Relaxed structures: Ag2SiTe3

In Ag2SiTe3, one Ag atom in 12 was replaced by Au, Hg or Pb. All runs used one cell of 36 atoms, in which the atoms and the lattice relaxed.

Ag2SiTe3 (Cm), relaxed in r2SCAN:
{"group": "Cm", "cell": {"a": 7.688, "b": 13.194, "c": 7.217, "beta": 90.01}, "sites": [["Ag", "4b", 0.1579, 0.1596, 0.5002], ["Ag", "4b", 0.3421, 0.3405, 0.0001], ["Si", "2a", 0.1596, 0.5, 0.5278], ["Si", "2a", 0.3404, 0, 0.0279], ["Te", "2a", 0.1518, 0.5, 0.1606], ["Te", "2a", 0.348, 0, 0.6608], ["Te", "4b", 0.1869, 0.1583, 0.1179], ["Te", "4b", 0.3132, 0.3417, 0.6179]]}

Ag2SiTe3 (Cm), relaxed in PBEsol:
{"group": "Cm", "cell": {"a": 7.575, "b": 13.028, "c": 7.147, "beta": 90.0}, "sites": [["Ag", "4b", 0.1612, 0.1601, 0], ["Ag", "4b", 0.3387, 0.3398, 0.5], ["Si", "2a", 0.1614, 0.5, 0.9727], ["Si", "2a", 0.3387, 0, 0.4726], ["Te", "2a", 0.1554, 0.5, 0.3417], ["Te", "2a", 0.3449, 0, 0.8419], ["Te", "4b", 0.1824, 0.1603, 0.3804], ["Te", "4b", 0.3175, 0.3397, 0.8804]]}

Ag2SiTe3 (Cm), relaxed in HISS:
{"group": "Cm", "cell": {"a": 7.694, "b": 13.201, "c": 7.178, "beta": 90.04}, "sites": [["Ag", "4b", 0.1569, 0.1598, 0.5015], ["Ag", "4b", 0.3429, 0.34, 0.0014], ["Si", "2a", 0.158, 0.5, 0.5267], ["Si", "2a", 0.3421, 0, 0.027], ["Te", "2a", 0.1492, 0.5, 0.1619], ["Te", "2a", 0.3511, 0, 0.6623], ["Te", "4b", 0.1893, 0.1565, 0.1165], ["Te", "4b", 0.3107, 0.3435, 0.6163]]}

Ag2SiTe3 (Cm), relaxed in HSE06:
{"group": "Cm", "cell": {"a": 7.715, "b": 13.235, "c": 7.206, "beta": 90.02}, "sites": [["Ag", "4b", 0.158, 0.1597, 0.501], ["Ag", "4b", 0.342, 0.3403, 0.0009], ["Si", "2a", 0.1593, 0.5, 0.5276], ["Si", "2a", 0.3407, 0, 0.0277], ["Te", "2a", 0.1495, 0.5, 0.1616], ["Te", "2a", 0.3506, 0, 0.6618], ["Te", "4b", 0.1877, 0.1572, 0.1167], ["Te", "4b", 0.3123, 0.3427, 0.6167]]}

Au substituting for Ag in Ag2SiTe3 (Cm), 1 in 12, relaxed in r2SCAN:
36
Lattice="-6.5871 3.8378 -7.2213 6.5882 3.8432 -7.2195 -0.0041 -7.6686 -7.2138" pbc="T T T"
Si -0.001 2.628 -18.25
Ag 2.095 -1.198 -18.054
Ag -2.099 -1.195 -18.046
Te -0.018 2.675 -15.601
Te -2.083 -1.444 -15.291
Te 2.092 -1.428 -15.297
Si 0.013 -2.619 -14.642
Si -0.029 5.064 -14.638
Ag 4.511 -2.601 -14.453
Ag -4.485 -2.626 -14.427
Ag -2.128 1.211 -14.441
Ag 2.087 1.22 -14.443
Te 0.012 -2.665 -11.995
Te -0.001 5.002 -11.992
Te -4.498 -2.392 -11.675
Te 4.504 -2.394 -11.692
Te -2.081 1.436 -11.679
Te 2.091 1.436 -11.687
Si 0.001 -5.055 -11.038
Si 0.008 2.611 -11.019
Ag -2.089 -1.21 -10.829
Ag 2.111 -1.207 -10.822
Ag -4.484 2.616 -10.832
Ag 4.475 2.633 -10.809
Te 0.028 -4.977 -8.388
Te 0.028 2.638 -8.357
Te -2.098 -1.428 -8.073
Te 2.086 -1.369 -8.06
Te -4.529 2.403 -8.076
Te 4.455 2.403 -8.053
Si 0 -2.582 -7.419
Ag -2.119 1.221 -7.222
Au 2.08 1.227 -7.17
Te -0.009 -2.658 -4.769
Te -2.085 1.433 -4.461
Te 2.103 1.424 -4.473

Au substituting for Ag in Ag2SiTe3 (Cm), 1 in 12, relaxed in PBEsol:
36
Lattice="-6.5075 3.7824 -7.1513 6.5089 3.7878 -7.1497 -0.004 -7.5617 -7.1459" pbc="T T T"
Si -0.001 2.575 -18.069
Ag -2.086 -1.208 -17.87
Ag 2.075 -1.208 -17.879
Te -0.014 2.61 -15.43
Te -2.085 -1.389 -15.153
Te 2.088 -1.377 -15.161
Si 0.009 -2.57 -14.497
Si -0.022 5.004 -14.492
Ag -4.424 -2.566 -14.291
Ag 4.443 -2.534 -14.304
Ag -2.102 1.218 -14.299
Ag 2.072 1.223 -14.3
Te 0.009 -2.605 -11.861
Te -0.003 4.958 -11.857
Te -4.421 -2.394 -11.576
Te 4.423 -2.395 -11.585
Te -2.081 1.381 -11.578
Te 2.087 1.381 -11.582
Si 0.001 -5.002 -10.928
Si 0.005 2.562 -10.908
Ag -2.076 -1.22 -10.726
Ag 2.089 -1.217 -10.719
Ag -4.421 2.555 -10.726
Ag 4.414 2.57 -10.717
Te 0.022 -4.939 -8.289
Te 0.014 2.577 -8.259
Te -2.097 -1.382 -8.009
Te 2.088 -1.334 -7.997
Te -4.443 2.399 -8.008
Te 4.393 2.417 -7.997
Si 0.001 -2.54 -7.344
Ag -2.104 1.217 -7.148
Au 2.09 1.239 -7.126
Te -0.007 -2.596 -4.705
Te -2.088 1.381 -4.429
Te 2.101 1.371 -4.443

Au substituting for Ag in Ag2SiTe3 (Cm), 1 in 12, relaxed in HISS:
36
Lattice="-6.5853 3.8412 -7.1766 6.5883 3.8466 -7.1764 -0.0032 -7.6772 -7.1709" pbc="T T T"
Si 0.001 2.636 -18.135
Ag 2.101 -1.194 -17.953
Ag -2.101 -1.198 -17.946
Te -0.015 2.698 -15.518
Te -2.06 -1.463 -15.187
Te 2.073 -1.449 -15.193
Si 0.014 -2.633 -14.546
Si -0.033 5.054 -14.539
Ag -4.481 -2.633 -14.351
Ag 4.509 -2.616 -14.376
Ag -2.131 1.207 -14.362
Ag 2.094 1.211 -14.364
Te 0.015 -2.694 -11.931
Te 0.002 4.978 -11.923
Te -4.517 -2.38 -11.594
Te 4.526 -2.384 -11.611
Te -2.059 1.452 -11.595
Te 2.074 1.451 -11.605
Si 0.006 -5.053 -10.968
Si 0.012 2.617 -10.946
Ag -2.091 -1.206 -10.773
Ag 2.117 -1.204 -10.762
Ag -4.479 2.63 -10.769
Ag 4.481 2.64 -10.759
Te 0.028 -4.955 -8.35
Te 0.027 2.664 -8.317
Te -2.076 -1.444 -8.012
Te 2.066 -1.375 -7.995
Te -4.557 2.389 -8.011
Te 4.471 2.385 -7.996
Si 0.004 -2.589 -7.37
Ag -2.126 1.218 -7.187
Au 2.082 1.238 -7.15
Te -0.002 -2.689 -4.751
Te 2.08 1.441 -4.448
Te -2.061 1.451 -4.422

Au substituting for Ag in Ag2SiTe3 (Cm), 1 in 12, relaxed in HSE06:
36
Lattice="-6.6041 3.8531 -7.2076 6.6068 3.858 -7.2075 -0.003 -7.6957 -7.1994" pbc="T T T"
Si 0.001 2.638 -18.216
Ag -2.104 -1.204 -18.018
Ag 2.104 -1.203 -18.025
Te -0.014 2.706 -15.58
Te -2.073 -1.452 -15.254
Te 2.086 -1.436 -15.259
Si 0.015 -2.628 -14.61
Si -0.029 5.083 -14.61
Ag -4.495 -2.627 -14.407
Ag 4.52 -2.61 -14.431
Ag -2.132 1.22 -14.42
Ag 2.099 1.228 -14.422
Te 0.013 -2.694 -11.976
Te 0.002 4.998 -11.976
Te 4.531 -2.4 -11.66
Te 2.086 1.444 -11.656
Te -4.522 -2.396 -11.644
Te -2.072 1.448 -11.647
Si 0.005 -5.073 -11.016
Si 0.011 2.62 -10.997
Ag -2.097 -1.213 -10.814
Ag 2.12 -1.214 -10.805
Ag -4.494 2.63 -10.815
Ag 4.491 2.641 -10.801
Te 0.026 -4.973 -8.379
Te 0.029 2.668 -8.346
Te -2.088 -1.435 -8.048
Te 2.081 -1.37 -8.032
Te -4.556 2.411 -8.05
Te 4.479 2.406 -8.033
Si 0.004 -2.589 -7.404
Ag -2.129 1.23 -7.214
Au 2.088 1.247 -7.177
Te -0.005 -2.691 -4.767
Te 2.094 1.435 -4.468
Te -2.077 1.444 -4.443

Hg substituting for Ag in Ag2SiTe3 (Cm), 1 in 12, relaxed in r2SCAN:
36
Lattice="-6.5695 3.8267 -7.3169 6.5699 3.8233 -7.3189 0.0033 -7.7082 -7.3488" pbc="T T T"
Si -0.002 2.575 -18.516
Ag 2.007 -1.256 -18.313
Ag -1.998 -1.248 -18.293
Te -0.015 2.663 -15.87
Te -2.076 -1.501 -15.537
Te 2.075 -1.456 -15.548
Si 0.03 5.051 -14.887
Si 0.016 -2.67 -14.845
Ag 2.075 1.194 -14.661
Ag -4.509 -2.63 -14.629
Ag 4.495 -2.554 -14.636
Ag -2.02 1.129 -14.607
Te 0.011 -2.729 -12.193
Te -0.015 4.936 -12.202
Te -4.488 -2.434 -11.875
Te 4.482 -2.445 -11.877
Te -2.077 1.351 -11.851
Te 2.045 1.361 -11.888
Si -0.056 -5.129 -11.249
Si -0.012 2.581 -11.18
Ag -2.079 -1.294 -10.961
Ag 2.097 -1.256 -10.983
Ag -4.449 2.547 -10.99
Ag 4.376 2.615 -11.038
Te 0.016 -4.985 -8.557
Te 0.018 2.643 -8.449
Te 4.549 2.52 -8.267
Te 2.106 -1.546 -8.22
Te -2.092 -1.426 -8.195
Te -4.477 2.455 -8.225
Si -0.047 -2.654 -7.47
Ag -2.123 1.218 -7.327
Hg 2.295 1.103 -7.249
Te -0.037 -2.663 -4.783
Te -2.161 1.43 -4.571
Te 2.11 1.405 -4.453

Hg substituting for Ag in Ag2SiTe3 (Cm), 1 in 12, relaxed in PBEsol:
36
Lattice="-6.4963 3.7603 -7.2121 6.4971 3.7625 -7.2116 -0.0014 -7.6282 -7.2674" pbc="T T T"
Si -0.003 2.452 -18.292
Ag -2.023 -1.317 -18.072
Ag 2.027 -1.322 -18.09
Te -0.009 2.566 -15.661
Te -2.078 -1.461 -15.351
Te 2.073 -1.427 -15.366
Si 0.031 4.95 -14.656
Si 0.012 -2.639 -14.64
Ag -4.407 -2.635 -14.452
Ag 2.056 1.169 -14.498
Ag 4.399 -2.552 -14.441
Ag -2.008 1.121 -14.45
Te 0.009 -2.671 -11.962
Te -0.008 4.872 -11.99
Te 2.07 1.297 -11.773
Te -4.399 -2.479 -11.74
Te 4.387 -2.482 -11.729
Te -2.098 1.286 -11.738
Si -0.01 2.475 -11.057
Si -0.054 -5.062 -11.043
Ag 4.339 2.519 -10.862
Ag -2.077 -1.296 -10.813
Ag 2.082 -1.257 -10.821
Ag -4.415 2.444 -10.83
Te 0.013 -5.003 -8.399
Te -0.009 2.598 -8.38
Te 2.109 -1.488 -8.105
Te -2.099 -1.378 -8.092
Te -4.391 2.41 -8.106
Te 4.477 2.493 -8.139
Si -0.044 -2.61 -7.395
Ag -2.068 1.216 -7.201
Hg 2.184 1.159 -7.143
Te -0.042 -2.645 -4.742
Te -2.119 1.368 -4.485
Te 2.082 1.343 -4.351

Hg substituting for Ag in Ag2SiTe3 (Cm), 1 in 12, relaxed in HSE06:
36
Lattice="-6.5951 3.7579 -7.2466 6.593 3.7428 -7.2524 0.0123 -7.8083 -7.4111" pbc="T T T"
Si -0.002 2.457 -18.364
Ag -2.064 -1.431 -18.296
Ag 2.106 -1.431 -18.313
Te -0.012 2.495 -15.72
Te -2.09 -1.679 -15.525
Te 2.092 -1.63 -15.532
Si 0.017 -2.83 -14.889
Si 0.026 4.87 -14.73
Ag -4.592 -2.748 -14.61
Ag 4.571 -2.679 -14.62
Ag 2.14 1.011 -14.581
Ag -2.091 0.947 -14.533
Te 0.002 -2.954 -12.268
Te -0.009 4.828 -12.091
Te -4.538 -2.483 -11.841
Te 4.535 -2.509 -11.843
Te -2.071 1.226 -11.759
Te 2.046 1.237 -11.794
Si -0.057 -5.352 -11.324
Si -0.01 2.444 -11.13
Ag -2.045 -1.479 -10.953
Ag 2.058 -1.443 -11.016
Ag 4.357 2.508 -10.885
Ag -4.41 2.459 -10.83
Te 0.022 -5.029 -8.69
Te 0.043 2.583 -8.482
Te 2.061 -1.695 -8.228
Te -2.057 -1.546 -8.177
Te -4.522 2.386 -8.062
Te 4.581 2.424 -8.107
Ag -2.102 1.099 -7.389
Si -0.062 -2.81 -7.349
Hg 2.355 0.877 -7.263
Te -0.026 -2.625 -4.655
Te -2.17 1.355 -4.628
Te 2.107 1.343 -4.514

Pb substituting for Ag in Ag2SiTe3 (Cm), 1 in 12, relaxed in r2SCAN:
36
Lattice="-6.6125 4.0348 -7.4822 6.4934 3.9964 -7.393 -0.0261 -7.5607 -7.1851" pbc="T T T"
Si -0.113 2.976 -18.697
Ag 2.101 -0.783 -18.549
Ag -2.24 -0.738 -18.486
Te -0.011 3.064 -16.009
Te 2.006 -1.071 -15.771
Te -2.218 -0.841 -15.695
Si -0.157 -2.059 -15.046
Si -0.047 5.421 -15.01
Ag -2.152 1.778 -14.822
Ag 2.032 1.51 -14.723
Ag -4.382 -2.249 -14.622
Ag 4.187 -2.229 -14.474
Te 0.075 -2.734 -12.454
Te -0.094 5.3 -12.392
Te -2.112 1.502 -12.081
Te -4.424 -2.098 -11.853
Te 1.957 1.663 -11.946
Te 4.288 -2.113 -11.721
Si -0.153 2.894 -11.435
Ag -1.696 -1.104 -11.046
Ag 1.628 -0.937 -10.98
Ag -4.43 2.535 -10.974
Ag 4.294 2.835 -10.97
Si 0.022 -4.856 -10.864
Te -0.644 3.198 -8.937
Te -2.059 -1.336 -8.276
Te -0.036 -4.975 -8.161
Te 1.975 -1.285 -8.209
Te -4.429 2.596 -8.211
Te 4.488 2.632 -8.202
Si -0.058 -2.546 -7.389
Ag -2.086 1.234 -7.257
Pb 1.704 1.624 -7.156
Te -0.058 -2.619 -4.743
Te -1.98 1.429 -4.51
Te 2.086 1.25 -4.152

Pb substituting for Ag in Ag2SiTe3 (Cm), 1 in 12, relaxed in PBEsol:
36
Lattice="-6.4942 3.9697 -7.3822 6.4059 3.9374 -7.3165 -0.0165 -7.4259 -7.0902" pbc="T T T"
Si -0.078 2.891 -18.475
Ag -2.211 -0.753 -18.285
Ag 2.098 -0.795 -18.345
Te 0 2.992 -15.806
Te 2.041 -1.021 -15.606
Te -2.207 -0.753 -15.528
Si -0.138 -1.957 -14.849
Si -0.011 5.365 -14.847
Ag -2.176 1.824 -14.662
Ag 2.02 1.524 -14.581
Ag -4.261 -2.214 -14.43
Ag 4.152 -2.187 -14.295
Te 0.142 -2.719 -12.295
Te -0.077 5.242 -12.238
Te -2.051 1.408 -11.97
Te 1.993 1.587 -11.84
Te -4.27 -2.088 -11.7
Te 4.171 -2.096 -11.582
Si -0.106 2.827 -11.322
Ag -1.605 -1.122 -10.902
Ag 4.258 2.759 -10.85
Ag 1.608 -0.93 -10.802
Ag -4.295 2.408 -10.812
Si 0.055 -4.798 -10.664
Te -0.797 3.233 -8.892
Te -2.041 -1.272 -8.191
Te 1.934 -1.077 -8.076
Te -4.26 2.547 -8.097
Te 4.385 2.616 -8.13
Te -0.007 -4.904 -8.006
Si -0.036 -2.455 -7.278
Ag -1.848 1.251 -7.172
Pb 1.559 1.8 -6.986
Te -0.038 -2.571 -4.647
Te -1.946 1.371 -4.465
Te 2.066 1.139 -4.082

Pb substituting for Ag in Ag2SiTe3 (Cm), 1 in 12, relaxed in HSE06:
36
Lattice="-6.6513 4.042 -7.4574 6.5233 4.0003 -7.3629 -0.0274 -7.6194 -7.1846" pbc="T T T"
Si -0.119 2.969 -18.626
Ag 2.094 -0.852 -18.476
Ag -2.221 -0.8 -18.428
Te -0.026 3.063 -15.959
Te 1.991 -1.116 -15.693
Te -2.227 -0.906 -15.637
Si -0.167 -2.119 -14.985
Si -0.05 5.415 -14.961
Ag -2.145 1.712 -14.762
Ag 2.041 1.487 -14.678
Ag -4.436 -2.299 -14.616
Ag 4.213 -2.289 -14.459
Te 0.052 -2.717 -12.38
Te -0.092 5.276 -12.353
Te -2.123 1.521 -12.01
Te 1.953 1.669 -11.887
Te -4.501 -2.156 -11.835
Te 4.358 -2.164 -11.694
Si -0.155 2.889 -11.376
Ag -1.846 -1.142 -11.04
Ag 1.765 -0.969 -10.971
Ag -4.473 2.606 -10.985
Si -0.003 -4.888 -10.893
Ag 4.324 2.839 -10.946
Te -0.634 3.21 -8.881
Te -0.048 -5.003 -8.184
Te -2.057 -1.372 -8.236
Te 1.988 -1.385 -8.179
Te -4.48 2.596 -8.205
Te 4.529 2.615 -8.162
Si -0.063 -2.596 -7.379
Ag -2.154 1.219 -7.261
Pb 1.749 1.548 -7.203
Te -0.052 -2.656 -4.741
Te -1.993 1.449 -4.509
Te 2.082 1.319 -4.19
